Relaxed structures: InB4Sb5

In InB4Sb5, every Sb atom was replaced by P or As. Each began in the structure of InB4Sb5, and the atoms and the lattice relaxed within its symmetry.

InB4Sb5 (R3m), unstable to distortion according to a learned potential, relaxed in LDA (SIESTA):
{"group": "R3m", "cell": {"a": 3.629, "c": 54.203}, "sites": [["B", "3a", 0, 0, 0.205], ["B", "3a", 0, 0, 0.5943], ["B", "3a", 0, 0, 0.8155], ["B", "3a", 0, 0, 0.9836], ["In", "3a", 0, 0, 0.3881], ["Sb", "3a", 0, 0, 0.1632], ["Sb", "3a", 0, 0, 0.3319], ["Sb", "3a", 0, 0, 0.5526], ["Sb", "3a", 0, 0, 0.7737], ["Sb", "3a", 0, 0, 0.9421]]}

InB4P5 (R3m), unstable to distortion according to a learned potential, relaxed in LDA (SIESTA):
{"group": "R3m", "cell": {"a": 3.158, "c": 47.318}, "sites": [["B", "3a", 0, 0, 0.2057], ["B", "3a", 0, 0, 0.5943], ["B", "3a", 0, 0, 0.8168], ["B", "3a", 0, 0, 0.983], ["In", "3a", 0, 0, 0.386], ["P", "3a", 0, 0, 0.1642], ["P", "3a", 0, 0, 0.33], ["P", "3a", 0, 0, 0.5529], ["P", "3a", 0, 0, 0.7756], ["P", "3a", 0, 0, 0.9415]]}

InB4As5 (R3m), unstable to distortion according to a learned potential, relaxed in LDA (SIESTA):
{"group": "R3m", "cell": {"a": 3.318, "c": 50.71}, "sites": [["As", "3a", 0, 0, 0.0586], ["As", "3a", 0, 0, 0.223], ["As", "3a", 0, 0, 0.4468], ["As", "3a", 0, 0, 0.6703], ["As", "3a", 0, 0, 0.8349], ["B", "3a", 0, 0, 0.018], ["B", "3a", 0, 0, 0.1825], ["B", "3a", 0, 0, 0.4061], ["B", "3a", 0, 0, 0.7941], ["In", "3a", 0, 0, 0.6155]]}
